Relaxed structures: HfTiSi2

A uniaxial stress strained HfTiSi2 along [010]. Positive strain is tensile. Indices refer to the conventional cell of the ordered crystal (P21/m). The atoms and the rest of the lattice relaxed, so that the only stress is the imposed one.

HfTiSi2 (P21/m), -1% uniaxial strain along [010], relaxed in LDA (VASP):
{"group": "P2_1/m", "cell": {"a": 5.074, "b": 3.623, "c": 6.662, "beta": 90.99}, "sites": [["Hf", "2e", 0.3713, 0.25, 0.3231], ["Si", "2e", 0.1385, 0.75, 0.5507], ["Si", "2e", 0.3488, 0.75, 0.0361], ["Ti", "2e", 0.1255, 0.25, 0.8235]]}

HfTiSi2 (P21/m), +1% uniaxial strain along [010], relaxed in LDA (VASP):
{"group": "P2_1/m", "cell": {"a": 5.061, "b": 3.697, "c": 6.602, "beta": 91.09}, "sites": [["Hf", "2e", 0.3695, 0.25, 0.3228], ["Si", "2e", 0.1386, 0.75, 0.5496], ["Si", "2e", 0.3489, 0.75, 0.0362], ["Ti", "2e", 0.1278, 0.25, 0.823]]}

HfTiSi2 (P21/m), +2% uniaxial strain along [010], relaxed in LDA (VASP):
{"group": "P2_1/m", "cell": {"a": 5.055, "b": 3.733, "c": 6.573, "beta": 91.13}, "sites": [["Hf", "2e", 0.3686, 0.25, 0.3227], ["Si", "2e", 0.1386, 0.75, 0.5491], ["Si", "2e", 0.3489, 0.75, 0.0363], ["Ti", "2e", 0.1288, 0.25, 0.8228]]}

HfTiSi2 (P21/m), +2% uniaxial strain along [010], other dimensions held, relaxed in LDA (VASP):
{"group": "P2_1/m", "cell": {"a": 5.067, "b": 3.733, "c": 6.631, "beta": 91.04}, "sites": [["Hf", "2e", 0.369, 0.25, 0.3222], ["Si", "2e", 0.1389, 0.75, 0.549], ["Si", "2e", 0.3486, 0.75, 0.0363], ["Ti", "2e", 0.1288, 0.25, 0.8223]]}
